Relaxed structures: AgAl

Films of AgAl were cut with (0001) or (10-11) faces. Each has the bulk's composition, and bare surfaces. Indices refer to the conventional cell of the ordered crystal (R-3m). On the cubic axes of the simpler crystal in which Al and Ag aren't told apart, (0001) is of the type {111} and (10-11) is of the type {533}. The in-plane lattice was held at the bulk's, and all atoms relaxed.

The (0001) surface of AgAl (R-3m), 9.0 Å film, relaxed in PBE (VASP):
4
Lattice="2.9594 0 0 -1.4797 2.5629 0 0 0 19.5806" pbc="T T F"
Ag 0 1.709 6.453
Al 1.48 0.854 8.653
Al 0 0 10.928
Ag 0 1.709 13.128
